Relaxed structures: Mg2Au9Zn

One point defect at a time was put into Mg2Au9Zn: Mg vacancy; Au vacancy (site 1 of 4); B interstitial. The perfect cell has 24 atoms. Its lattice was held, and the atoms relaxed.

A neutral Mg vacancy in Mg2Au9Zn (P4/mmm), 24-atom cell, relaxed in r2SCAN:
{"group": "I4mm", "cell": {"a": 5.766, "c": 24.625}, "sites": [["Au", "4b", 0, 0.5, 0.0011], ["Au", "4b", 0, 0.5, 0.166], ["Au", "4b", 0, 0.5, 0.3329], ["Au", "8c", 0.2476, 0.2476, 0.2481], ["Au", "8c", 0.2479, 0.2479, 0.084], ["Au", "8c", 0.2496, 0.2496, 0.9178], ["Mg", "2a", 0, 0, 0.3332], ["Mg", "2a", 0, 0, 0.6659], ["Mg", "2a", 0, 0, 0.8312], ["Zn", "2a", 0, 0, 0.0021], ["Zn", "2a", 0, 0, 0.5024]]}

A neutral Mg vacancy in Mg2Au9Zn (P4/mmm), 24-atom cell, relaxed in PBEsol:
{"group": "I4mm", "cell": {"a": 5.726, "c": 24.402}, "sites": [["Au", "4b", 0, 0.5, 0.0012], ["Au", "4b", 0, 0.5, 0.1659], ["Au", "4b", 0, 0.5, 0.333], ["Au", "8c", 0.2473, 0.2473, 0.2479], ["Au", "8c", 0.2476, 0.2476, 0.0839], ["Au", "8c", 0.2497, 0.2497, 0.9181], ["Mg", "2a", 0, 0, 0.3332], ["Mg", "2a", 0, 0, 0.6658], ["Mg", "2a", 0, 0, 0.8313], ["Zn", "2a", 0, 0, 0.0018], ["Zn", "2a", 0, 0, 0.5026]]}

A neutral Mg vacancy in Mg2Au9Zn (P4/mmm), 24-atom cell, relaxed in r2SCAN+SOC:
{"group": "I4mm", "cell": {"a": 5.743, "c": 24.592}, "sites": [["Au", "4b", 0, 0.5, 0.0011], ["Au", "4b", 0, 0.5, 0.166], ["Au", "4b", 0, 0.5, 0.3329], ["Au", "8c", 0.2474, 0.2474, 0.248], ["Au", "8c", 0.2478, 0.2478, 0.084], ["Au", "8c", 0.2496, 0.2496, 0.9178], ["Mg", "2a", 0, 0, 0.3332], ["Mg", "2a", 0, 0, 0.6659], ["Mg", "2a", 0, 0, 0.8312], ["Zn", "2a", 0, 0, 0.002], ["Zn", "2a", 0, 0, 0.5024]]}

A neutral Au vacancy (site 1 of 4) in Mg2Au9Zn (P4/mmm), 24-atom cell, relaxed in r2SCAN:
{"group": "I4/mmm", "cell": {"a": 5.766, "c": 24.625}, "sites": [["Au", "2b", 0, 0, 0.5], ["Au", "4e", 0, 0, 0.1641], ["Au", "4e", 0, 0, 0.3342], ["Au", "8f", 0.25, 0.25, 0.25], ["Au", "16m", 0.2464, 0.2464, 0.0789], ["Mg", "8g", 0, 0.5, 0.1638], ["Zn", "4c", 0, 0.5, 0]]}

A neutral Au vacancy (site 1 of 4) in Mg2Au9Zn (P4/mmm), 24-atom cell, relaxed in PBEsol:
{"group": "I4/mmm", "cell": {"a": 5.726, "c": 24.402}, "sites": [["Au", "2b", 0, 0, 0.5], ["Au", "4e", 0, 0, 0.1641], ["Au", "4e", 0, 0, 0.3343], ["Au", "8f", 0.25, 0.25, 0.25], ["Au", "16m", 0.2467, 0.2467, 0.0789], ["Mg", "8g", 0, 0.5, 0.1638], ["Zn", "4c", 0, 0.5, 0]]}

A neutral Au vacancy (site 1 of 4) in Mg2Au9Zn (P4/mmm), 24-atom cell, relaxed in r2SCAN+SOC:
{"group": "I4/mmm", "cell": {"a": 5.743, "c": 24.592}, "sites": [["Au", "2b", 0, 0, 0.5], ["Au", "4e", 0, 0, 0.1641], ["Au", "4e", 0, 0, 0.3339], ["Au", "8f", 0.25, 0.25, 0.25], ["Au", "16m", 0.2467, 0.2467, 0.0791], ["Mg", "8g", 0, 0.5, 0.1638], ["Zn", "4c", 0, 0.5, 0]]}

A neutral B interstitial in Mg2Au9Zn (P4/mmm), 24-atom cell, relaxed in r2SCAN:
{"group": "I4/mmm", "cell": {"a": 5.766, "c": 24.625}, "sites": [["Au", "4e", 0, 0, 0.0879], ["Au", "4e", 0, 0, 0.2502], ["Au", "4e", 0, 0, 0.4106], ["Au", "8h", 0.2396, 0.2396, 0], ["Au", "16m", 0.2491, 0.2491, 0.1698], ["B", "2b", 0, 0, 0.5], ["Mg", "8g", 0, 0.5, 0.0868], ["Zn", "4d", 0, 0.5, 0.25]]}

A neutral B interstitial in Mg2Au9Zn (P4/mmm), 24-atom cell, relaxed in PBEsol:
{"group": "I4/mmm", "cell": {"a": 5.726, "c": 24.402}, "sites": [["Au", "4e", 0, 0, 0.0881], ["Au", "4e", 0, 0, 0.2503], ["Au", "4e", 0, 0, 0.4104], ["Au", "8h", 0.2395, 0.2395, 0], ["Au", "16m", 0.249, 0.249, 0.17], ["B", "2b", 0, 0, 0.5], ["Mg", "8g", 0, 0.5, 0.0866], ["Zn", "4d", 0, 0.5, 0.25]]}

A neutral B interstitial in Mg2Au9Zn (P4/mmm), 24-atom cell, relaxed in r2SCAN+SOC:
{"group": "I4/mmm", "cell": {"a": 5.743, "c": 24.592}, "sites": [["Au", "4e", 0, 0, 0.088], ["Au", "4e", 0, 0, 0.2502], ["Au", "4e", 0, 0, 0.4105], ["Au", "8h", 0.2394, 0.2394, 0], ["Au", "16m", 0.2492, 0.2492, 0.1698], ["B", "2b", 0, 0, 0.5], ["Mg", "8g", 0, 0.5, 0.0867], ["Zn", "4d", 0, 0.5, 0.25]]}
